Relaxed structures from a DFT study of interstitial Fe in MoS2 (P63/mmc)

They can include metastable forms and reference structures, such as a clean host or a free molecule. Learned potentials proposed many of the starting structures, and made any amorphous part.

A periodic cell (18 Mo and 36 S atoms), relaxed in DD-RSH-CAM:
54
Lattice="9.5196 0 0 4.7598 8.2442 0 0 0 12.4361" pbc="T T T"
S 1.582 0.914 1.589
S 4.758 0.914 1.589
S 7.93 0.913 1.59
S 3.17 3.665 1.589
S 6.343 3.663 1.589
S 9.518 3.662 1.59
S 4.756 6.412 1.59
S 7.93 6.413 1.59
S 11.105 6.412 1.59
Mo 3.167 1.827 3.123
Mo 6.34 1.827 3.125
Mo 9.512 1.827 3.126
Mo 4.754 4.575 3.125
Mo 7.926 4.575 3.125
Mo 11.099 4.575 3.126
Mo 6.34 7.322 3.126
Mo 9.513 7.323 3.126
Mo 12.686 7.323 3.125
S 1.583 0.914 4.659
S 4.758 0.915 4.66
S 7.93 0.913 4.66
S 3.171 3.662 4.66
S 6.344 3.663 4.66
S 9.517 3.663 4.66
S 4.756 6.412 4.66
S 7.93 6.411 4.66
S 11.105 6.411 4.66
S 3.175 1.833 7.762
S 6.348 1.834 7.762
S 9.522 1.834 7.761
S 4.762 4.58 7.762
S 7.935 4.581 7.76
S 11.108 4.581 7.761
S 6.349 7.329 7.761
S 9.521 7.329 7.761
S 12.695 7.329 7.761
Mo 1.593 0.92 9.294
Mo 4.765 0.92 9.294
Mo 7.939 0.92 9.296
Mo 3.179 3.668 9.294
Mo 6.353 3.669 9.296
Mo 9.524 3.669 9.296
Mo 4.765 6.417 9.296
Mo 7.939 6.415 9.296
Mo 11.113 6.417 9.296
S 3.175 1.832 10.832
S 6.349 1.833 10.83
S 9.522 1.833 10.83
S 4.763 4.58 10.83
S 7.935 4.58 10.829
S 11.108 4.58 10.83
S 6.349 7.328 10.83
S 9.521 7.329 10.83
S 12.695 7.328 10.829

A periodic cell (1 Fe, 18 Mo and 36 S atoms, charge +1, net moment 3 μB), relaxed in HSE06:
55
Lattice="9.5196 0 0 4.7598 8.2442 0 0 0 12.4361" pbc="T T T"
Fe 12.696 7.328 0.397
S 1.589 0.915 1.647
S 4.761 0.916 1.645
S 3.175 3.663 1.645
S 6.344 3.661 1.646
S 9.524 3.659 1.649
S 7.932 6.415 1.648
S 7.936 0.956 1.681
S 4.796 6.393 1.681
S 11.068 6.388 1.681
Mo 3.171 1.831 3.175
Mo 6.329 1.838 3.19
Mo 9.53 1.836 3.191
Mo 4.756 4.564 3.191
Mo 7.927 4.578 3.179
Mo 11.102 4.562 3.191
Mo 6.354 7.335 3.191
Mo 9.501 7.334 3.191
Mo 12.686 7.326 3.222
S 1.598 0.922 4.723
S 4.752 0.92 4.722
S 7.933 0.926 4.726
S 3.173 3.653 4.722
S 6.349 3.665 4.723
S 9.514 3.665 4.723
S 4.768 6.407 4.726
S 7.932 6.407 4.723
S 11.095 6.405 4.727
S 3.174 1.833 7.737
S 6.33 1.847 7.715
S 9.536 1.847 7.717
S 4.763 4.56 7.716
S 7.932 4.581 7.739
S 11.101 4.561 7.717
S 6.366 7.337 7.717
S 9.499 7.334 7.717
S 12.693 7.329 7.702
Mo 7.936 0.948 9.221
Mo 4.79 6.399 9.221
Mo 11.085 6.4 9.222
Mo 1.589 0.918 9.264
Mo 4.767 0.916 9.263
Mo 3.177 3.669 9.263
Mo 6.347 3.664 9.266
Mo 9.526 3.664 9.267
Mo 7.936 6.417 9.267
S 12.692 7.33 10.666
S 3.173 1.834 10.8
S 6.355 1.83 10.792
S 9.508 1.828 10.791
S 4.76 4.592 10.792
S 7.931 4.581 10.803
S 11.104 4.593 10.79
S 6.336 7.324 10.791
S 9.527 7.323 10.791

A periodic cell (1 Fe, 18 Mo and 36 S atoms, charge +1, atomic moments summing to 2.8 μB), relaxed in r2SCAN+rVV10:
55
Lattice="9.5196 0 0 4.7598 8.2442 0 0 0 12.4361" pbc="T T T"
Fe 12.695 7.329 0.431
S 1.59 0.92 1.608
S 4.761 0.92 1.607
S 7.937 0.95 1.632
S 3.176 3.664 1.606
S 6.345 3.664 1.607
S 9.524 3.662 1.61
S 4.793 6.399 1.633
S 7.933 6.42 1.611
S 11.071 6.393 1.633
Mo 3.172 1.83 3.156
Mo 6.332 1.835 3.17
Mo 9.53 1.832 3.171
Mo 4.756 4.563 3.17
Mo 7.929 4.577 3.159
Mo 11.106 4.562 3.171
Mo 6.354 7.336 3.171
Mo 9.506 7.335 3.171
Mo 12.689 7.323 3.212
S 1.598 0.922 4.724
S 4.754 0.92 4.723
S 7.934 0.926 4.729
S 3.174 3.657 4.723
S 6.351 3.666 4.721
S 9.516 3.666 4.721
S 4.77 6.407 4.729
S 7.933 6.408 4.721
S 11.095 6.406 4.73
S 3.173 1.833 7.734
S 6.331 1.843 7.715
S 9.533 1.843 7.716
S 4.762 4.562 7.715
S 7.931 4.579 7.734
S 11.1 4.563 7.715
S 6.362 7.335 7.716
S 9.502 7.332 7.716
S 12.692 7.328 7.705
Mo 7.935 0.949 9.243
Mo 4.786 6.4 9.243
Mo 11.086 6.401 9.244
Mo 1.588 0.919 9.281
Mo 4.765 0.918 9.281
Mo 3.175 3.672 9.28
Mo 6.346 3.666 9.283
Mo 9.524 3.666 9.284
Mo 7.935 6.417 9.284
S 12.691 7.328 10.717
S 3.173 1.832 10.836
S 6.352 1.829 10.83
S 9.51 1.828 10.828
S 4.76 4.586 10.83
S 7.931 4.578 10.839
S 11.103 4.587 10.828
S 6.338 7.321 10.828
S 9.525 7.321 10.828
